Orthorhombic RbKAl2F8 from first principles

This crystal was built from KAlF4 (P4/mbm) by replacing 50% of the K by Rb in an ordered pattern.

Structure relaxed by PBEsol in the program GPAW. Also run on that structure: the hybrid PBE0 (VASP) and MS2 (GPAW). Relaxed separately: the machine-learned potential PET-MAD-S 1.6.

Computing times, on virtual CPUs of a shared server
Method | k-points | One run
PBEsol (GPAW) | 5×5×4 | 2.7 min on 2 CPUs
MS2 (GPAW) | 5×5×4 | 3.7 min on 6 CPUs
PBE0 (VASP) | 3×3×2 | not given
PET-MAD-S 1.6 | n/a | under 1 s on 1 CPU
One run is the wall time to compute the 12-atom cell from scratch, at fixed geometry with those k-points, plus any analysis of its bands, orbitals and charges, which differs between methods.

Orthorhombic, Cmmm (No. 65), with a = 7.213 Å, b = 7.214 Å, c = 6.247 Å
F 4i (0, 0.198, 0), 4g (0.302, 0, 0), 8m (1/4, 1/4, 0.285)
Al 4e (1/4, 1/4, 0)
Rb 2d (0, 0, 1/2)
K 2c (0, 1/2, 1/2)

Rb has 8 F at 2.88 Å; K has 8 F at 2.88 Å; Al has 6 F at 1.78 to 1.84 Å.

Band gap (eV): PBEsol gives 6.99, PBE0 gives 10.14, MS2 gives 7.65
Formation energy (eV/atom): PBEsol gives −3.335, PET-MAD-S 1.6 gives −3.666
Volume per atom (Å³): PBEsol gives 13.54, PET-MAD-S 1.6 gives 13.35
Harmonic-mean electron mass (m_e): PBEsol gives 0.510

In PBEsol the gap is indirect; the valence edge is mainly F p.

At 0 K, PBEsol finds it unstable, with imaginary vibration at the zone centre (down to 52i cm⁻¹).